Relaxed structures: Sc3In2AlN6

One point defect at a time was put into Sc3In2AlN6: Sc vacancy (site 2 of 3); In vacancy (site 2 of 2). The perfect cell has 48 atoms. Its lattice was held, and the atoms relaxed.

Sc3In2AlN6 (P4mm), relaxed in r2SCAN (VASP):
{"group": "P4mm", "cell": {"a": 3.196, "c": 13.466}, "sites": [["Al", "1b", 0.5, 0.5, 0.3301], ["In", "1a", 0, 0, 0.4915], ["In", "1a", 0, 0, 0.8364], ["N", "1a", 0, 0, 0.0092], ["N", "1a", 0, 0, 0.33], ["N", "1a", 0, 0, 0.6621], ["N", "1b", 0.5, 0.5, 0.1772], ["N", "1b", 0.5, 0.5, 0.4826], ["N", "1b", 0.5, 0.5, 0.8333], ["Sc", "1a", 0, 0, 0.1762], ["Sc", "1b", 0.5, 0.5, 0.0089], ["Sc", "1b", 0.5, 0.5, 0.6625]]}

Sc3In2AlN6 (P4mm), relaxed in PBE (VASP):
{"group": "P4mm", "cell": {"a": 3.213, "c": 13.558}, "sites": [["Al", "1a", 0, 0, 0.3296], ["In", "1b", 0.5, 0.5, 0.4913], ["In", "1b", 0.5, 0.5, 0.8371], ["N", "1a", 0, 0, 0.1763], ["N", "1a", 0, 0, 0.4817], ["N", "1a", 0, 0, 0.8332], ["N", "1b", 0.5, 0.5, 0.0101], ["N", "1b", 0.5, 0.5, 0.3292], ["N", "1b", 0.5, 0.5, 0.6622], ["Sc", "1a", 0, 0, 0.0099], ["Sc", "1a", 0, 0, 0.6633], ["Sc", "1b", 0.5, 0.5, 0.1761]]}

A neutral Sc vacancy (site 2 of 3) in Sc3In2AlN6 (P4mm), 48-atom cell, relaxed in r2SCAN (VASP):
{"group": "I4mm", "cell": {"a": 6.393, "c": 26.932}, "sites": [["Al", "2a", 0, 0, 0.3367], ["Al", "2a", 0, 0, 0.8339], ["Al", "4b", 0, 0.5, 0.3346], ["In", "8c", 0.2445, 0.2445, 0.2524], ["In", "8c", 0.2448, 0.2448, 0.085], ["N", "2a", 0, 0, 0.0747], ["N", "2a", 0, 0, 0.266], ["N", "2a", 0, 0, 0.41], ["N", "2a", 0, 0, 0.582], ["N", "2a", 0, 0, 0.7587], ["N", "2a", 0, 0, 0.9104], ["N", "4b", 0, 0.5, 0.0835], ["N", "4b", 0, 0.5, 0.2585], ["N", "4b", 0, 0.5, 0.4105], ["N", "8c", 0.237, 0.237, 0.6694], ["N", "8c", 0.2457, 0.2457, 0.8344], ["N", "8c", 0.2487, 0.2487, 0.4946], ["Sc", "2a", 0, 0, 0.4979], ["Sc", "2a", 0, 0, 0.6695], ["Sc", "2a", 0, 0, 0.9953], ["Sc", "4b", 0, 0.5, 0.1691], ["Sc", "4b", 0, 0.5, 0.4965], ["Sc", "8c", 0.2499, 0.2499, 0.9119]]}

A neutral Sc vacancy (site 2 of 3) in Sc3In2AlN6 (P4mm), 48-atom cell, relaxed in PBE (VASP):
{"group": "I4mm", "cell": {"a": 6.425, "c": 27.116}, "sites": [["Al", "2a", 0, 0, 0.3371], ["Al", "2a", 0, 0, 0.8342], ["Al", "4b", 0, 0.5, 0.3349], ["In", "8c", 0.2447, 0.2447, 0.2525], ["In", "8c", 0.245, 0.245, 0.0848], ["N", "2a", 0, 0, 0.0739], ["N", "2a", 0, 0, 0.2664], ["N", "2a", 0, 0, 0.4103], ["N", "2a", 0, 0, 0.5816], ["N", "2a", 0, 0, 0.7589], ["N", "2a", 0, 0, 0.9109], ["N", "4b", 0, 0.5, 0.0834], ["N", "4b", 0, 0.5, 0.2587], ["N", "4b", 0, 0.5, 0.411], ["N", "8c", 0.2366, 0.2366, 0.6694], ["N", "8c", 0.2454, 0.2454, 0.8348], ["N", "8c", 0.2486, 0.2486, 0.4941], ["Sc", "2a", 0, 0, 0.4977], ["Sc", "2a", 0, 0, 0.6694], ["Sc", "2a", 0, 0, 0.9948], ["Sc", "4b", 0, 0.5, 0.1688], ["Sc", "4b", 0, 0.5, 0.4961], ["Sc", "8c", 0.2499, 0.2499, 0.912]]}

A neutral In vacancy (site 2 of 2) in Sc3In2AlN6 (P4mm), 48-atom cell, spin-polarized, relaxed in r2SCAN (VASP):
{"group": "I4mm", "cell": {"a": 6.393, "c": 26.932}, "sites": [["Al", "8c", 0.2387, 0.2387, 0.5827], ["In", "2a", 0, 0, 0.0047], ["In", "2a", 0, 0, 0.3333], ["In", "2a", 0, 0, 0.8335], ["In", "4b", 0, 0.5, 0.0043], ["In", "4b", 0, 0.5, 0.3333], ["N", "2a", 0, 0, 0.0844], ["N", "2a", 0, 0, 0.2442], ["N", "2a", 0, 0, 0.4168], ["N", "2a", 0, 0, 0.5836], ["N", "2a", 0, 0, 0.7444], ["N", "2a", 0, 0, 0.9201], ["N", "4b", 0, 0.5, 0.0842], ["N", "4b", 0, 0.5, 0.2448], ["N", "4b", 0, 0.5, 0.4198], ["N", "8c", 0.2437, 0.2437, 0.0086], ["N", "8c", 0.2486, 0.2486, 0.66], ["N", "8c", 0.2486, 0.2486, 0.8322], ["Sc", "2a", 0, 0, 0.1603], ["Sc", "2a", 0, 0, 0.6629], ["Sc", "4b", 0, 0.5, 0.1612], ["Sc", "8c", 0.2444, 0.2444, 0.4234], ["Sc", "8c", 0.2498, 0.2498, 0.2461]]}

A neutral In vacancy (site 2 of 2) in Sc3In2AlN6 (P4mm), 48-atom cell, spin-polarized, relaxed in PBE (VASP) (doubtful):
{"group": "I4mm", "cell": {"a": 6.425, "c": 27.116}, "sites": [["Al", "8c", 0.239, 0.239, 0.5831], ["In", "2a", 0, 0, 0.0057], ["In", "2a", 0, 0, 0.3333], ["In", "2a", 0, 0, 0.8339], ["In", "4b", 0, 0.5, 0.0043], ["In", "4b", 0, 0.5, 0.3332], ["N", "2a", 0, 0, 0.0858], ["N", "2a", 0, 0, 0.2442], ["N", "2a", 0, 0, 0.4169], ["N", "2a", 0, 0, 0.5843], ["N", "2a", 0, 0, 0.7443], ["N", "2a", 0, 0, 0.9188], ["N", "4b", 0, 0.5, 0.0845], ["N", "4b", 0, 0.5, 0.2442], ["N", "4b", 0, 0.5, 0.4196], ["N", "8c", 0.243, 0.243, 0.0082], ["N", "8c", 0.2483, 0.2483, 0.6607], ["N", "8c", 0.2492, 0.2492, 0.8317], ["Sc", "2a", 0, 0, 0.1604], ["Sc", "2a", 0, 0, 0.6628], ["Sc", "4b", 0, 0.5, 0.1615], ["Sc", "8c", 0.2453, 0.2453, 0.4232], ["Sc", "8c", 0.2498, 0.2498, 0.246]]}
